Relaxed structures: Al

Films of Al were cut with (0001), (10-10), (11-20) or (10-11) faces. Each has the bulk's composition, and bare surfaces. The in-plane lattice was held at the bulk's, and all atoms relaxed.

The (0001) surface of Al (P63/mmc), 11.7 Å film, relaxed in PBEsol (GPAW):
5
Lattice="2.8437 0 0 -1.4219 2.4627 0 0 0 22.3412" pbc="T T F"
Al 1.422 0.821 6.43
Al 0 1.642 8.794
Al 1.422 0.821 11.171
Al 0 1.642 13.547
Al 1.422 0.821 15.911

The (11-20) surface of Al (P63/mmc), 11.4 Å film, relaxed in PBEsol (GPAW):
16
Lattice="4.6749 0 0 0 4.9254 0 0 0 22.9417" pbc="T T F"
Al 3.506 0.728 6.616
Al 1.169 4.198 6.616
Al 1.169 1.697 7.877
Al 3.506 3.229 7.877
Al 3.506 0.798 9.39
Al 1.169 4.128 9.39
Al 1.169 1.642 10.742
Al 3.506 3.284 10.742
Al 3.506 0.821 12.199
Al 1.169 4.104 12.199
Al 1.169 1.665 13.552
Al 3.506 3.26 13.552
Al 3.506 0.766 15.065
Al 1.169 4.16 15.065
Al 1.169 1.735 16.326
Al 3.506 3.19 16.326

The (10-11) surface of Al (P63/mmc), 10.9 Å film, relaxed in PBEsol (GPAW):
10
Lattice="5.4719 -0.0002 0 -0.7388 2.7461 0 0 0 22.0688" pbc="T T F"
Al 2.943 2.264 6.526
Al 0.219 1.531 6.816
Al 2.226 0.599 8.704
Al 4.244 2.614 9.03
Al 0.773 1.68 10.866
Al 3.523 0.948 11.203
Al 0.052 0.014 13.039
Al 2.07 2.029 13.365
Al 4.076 1.097 15.253
Al 1.353 0.364 15.543
